Relaxed structures: MgWO4

Shear strain was applied to MgWO4 between [100] and [010]. The strain is the decrease of the right angle between them, in hundredths of a radian. Only the atoms relaxed in the strained cells.

MgWO4 (P2/c), +1.12% shear strain between [100] and [010], relaxed in r2SCAN:
{"group": "P-1", "cell": {"a": 4.685, "b": 4.923, "c": 5.687, "alpha": 89.99, "beta": 89.36, "gamma": 89.5}, "sites": [["Mg", "2i", 0.0005, 0.2514, 0.1713], ["O", "2i", 0.2428, 0.4, 0.8771], ["O", "2i", 0.2431, 0.9011, 0.1229], ["O", "2i", 0.2834, 0.4373, 0.3932], ["O", "2i", 0.2845, 0.9359, 0.6082], ["W", "2i", 0.4967, 0.7506, 0.3173]]}

MgWO4 (P2/c), +1.12% shear strain between [100] and [010], relaxed in PBEsol:
{"group": "P-1", "cell": {"a": 4.692, "b": 4.921, "c": 5.683, "alpha": 89.99, "beta": 89.36, "gamma": 89.44}, "sites": [["Mg", "2i", 0.0006, 0.2514, 0.1716], ["O", "2i", 0.2422, 0.3993, 0.8774], ["O", "2i", 0.2425, 0.9001, 0.1229], ["O", "2i", 0.284, 0.4364, 0.3942], ["O", "2i", 0.285, 0.9353, 0.6076], ["W", "2i", 0.497, 0.7505, 0.3185]]}

MgWO4 (P2/c), +2.25% shear strain between [100] and [010], relaxed in r2SCAN:
{"group": "P-1", "cell": {"a": 4.685, "b": 4.923, "c": 5.687, "alpha": 89.99, "beta": 88.71, "gamma": 89.5}, "sites": [["Mg", "2i", 0.001, 0.2528, 0.1713], ["O", "2i", 0.2426, 0.3995, 0.8771], ["O", "2i", 0.2433, 0.9016, 0.1231], ["O", "2i", 0.2829, 0.4379, 0.394], ["O", "2i", 0.2849, 0.9352, 0.609], ["W", "2i", 0.4936, 0.7512, 0.3174]]}

MgWO4 (P2/c), +2.25% shear strain between [100] and [010], relaxed in PBEsol:
{"group": "P-1", "cell": {"a": 4.693, "b": 4.921, "c": 5.684, "alpha": 89.99, "beta": 88.71, "gamma": 89.44}, "sites": [["Mg", "2i", 0.0013, 0.2527, 0.1717], ["O", "2i", 0.242, 0.3989, 0.8775], ["O", "2i", 0.2426, 0.9004, 0.1232], ["O", "2i", 0.2834, 0.4368, 0.3951], ["O", "2i", 0.2854, 0.9348, 0.6085], ["W", "2i", 0.4941, 0.751, 0.3185]]}

MgWO4 (P2/c), +3.38% shear strain between [100] and [010], relaxed in r2SCAN:
{"group": "P-1", "cell": {"a": 4.686, "b": 4.923, "c": 5.687, "alpha": 89.98, "beta": 88.06, "gamma": 89.5}, "sites": [["Mg", "2i", 0.0016, 0.2542, 0.1713], ["O", "2i", 0.2424, 0.399, 0.8771], ["O", "2i", 0.2434, 0.9021, 0.1233], ["O", "2i", 0.2823, 0.4385, 0.3946], ["O", "2i", 0.2853, 0.9345, 0.6098], ["W", "2i", 0.4905, 0.7518, 0.3175]]}

MgWO4 (P2/c), +3.38% shear strain between [100] and [010], relaxed in PBEsol:
{"group": "P-1", "cell": {"a": 4.693, "b": 4.921, "c": 5.684, "alpha": 89.98, "beta": 88.06, "gamma": 89.44}, "sites": [["Mg", "2i", 0.002, 0.2541, 0.1718], ["O", "2i", 0.2418, 0.3986, 0.8776], ["O", "2i", 0.2428, 0.9008, 0.1235], ["O", "2i", 0.2829, 0.4373, 0.396], ["O", "2i", 0.2857, 0.9343, 0.6094], ["W", "2i", 0.4912, 0.7515, 0.3186]]}

MgWO4 (P2/c), +3.38% shear strain between [100] and [010], relaxed in r2SCAN+D3(BJ):
{"group": "P-1", "cell": {"a": 4.669, "b": 4.91, "c": 5.667, "alpha": 89.98, "beta": 88.06, "gamma": 89.54}, "sites": [["Mg", "2i", 0.0016, 0.2541, 0.1709], ["O", "2i", 0.2423, 0.3999, 0.878], ["O", "2i", 0.2429, 0.9024, 0.1223], ["O", "2i", 0.2813, 0.4379, 0.3949], ["O", "2i", 0.2844, 0.9344, 0.6097], ["W", "2i", 0.4905, 0.7517, 0.3171]]}
